Computed properties of Au3C (R-3m)

This crystal was modelled from Ni3C (R-3c) by replacing Ni by Au.

Method
Structure relaxed by r2SCAN in our DFT code. Relaxed separately: the hybrid HSE06 (our DFT code), PBEsol (our DFT code) and the machine-learned potential MACE-MPA-0.

Computing times, on virtual CPUs of a shared AMD EPYC server
Method | k-points | One run
r2SCAN (our DFT code) | 10×10×10 | 81 s on 1 CPU
r2SCAN (GPAW) | 10×10×10 | not given
PBEsol (our DFT code) | 10×10×10 | 58 s on 1 CPU
MS-B86bl (VASP) | 10×10×10 | not given
r2SCAN+rVV10 (our DFT code) | 10×10×10 | 34 s on 2 CPUs
HSE06 (our DFT code) | 8×8×8 | 50 s on 12 CPUs
MACE-MPA-0 | n/a | under 1 s on 1 CPU
One run is the wall time to compute the 8-atom cell from scratch, at fixed geometry with those k-points, plus any analysis of its bands, orbitals and charges, which differs between methods.

An atom moved by 1.0 Å as the cell relaxed, so its bonds may not be those that it was built with. To within 0.02 Å, the relaxed crystal has the higher symmetry Pm-3m. A machine-learned potential finds that this structure, once disturbed, distorts and gains at least 14 meV per atom. In a test of crystals so near a higher symmetry, about one in twenty had stopped over 1 meV per atom short of its minimum. The formation energy's elemental references include diamond-cubic C. HSE06 tends to make a metal's bands too wide and its moments too large, so a GGA is often nearer to measurement. The density of states is a broadened average over interpolated bands, and can be 20% or more from the value at the Fermi level itself.

Structure
data_Au3C
_symmetry_space_group_name_H-M 'R-3m'
_symmetry_Int_Tables_number 166
_cell_length_a 6.021
_cell_length_b 6.021
_cell_length_c 7.377
_cell_angle_alpha 90
_cell_angle_beta 90
_cell_angle_gamma 120
loop_
_atom_site_label
_atom_site_fract_x
_atom_site_fract_y
_atom_site_fract_z
C1 0 0 0
Au1 0 0.5 0.5

Properties
Property | r2SCAN | HSE06 | PBEsol | MACE-MPA-0
Formation energy (eV/atom) | 0.839 | 0.897 | 0.862 | 0.829
Volume per atom (Å³) | 19.30 | 19.22 | 18.78 | 19.14
Bulk modulus (GPa) | n/a | n/a | 132 | 95
Density of states within 0.4 eV of E_F (states/eV per atom) | 0.44 | 0.35 | 0.44 | n/a
Shear modulus (GPa) | n/a | n/a | 21 | 16

It has no band gap in r2SCAN. It has none in HSE06 either.

Stability
At 0 K, PBEsol finds it unstable, with imaginary vibration at the zone centre (down to 93i cm⁻¹). In r2SCAN it is unstable against its elements.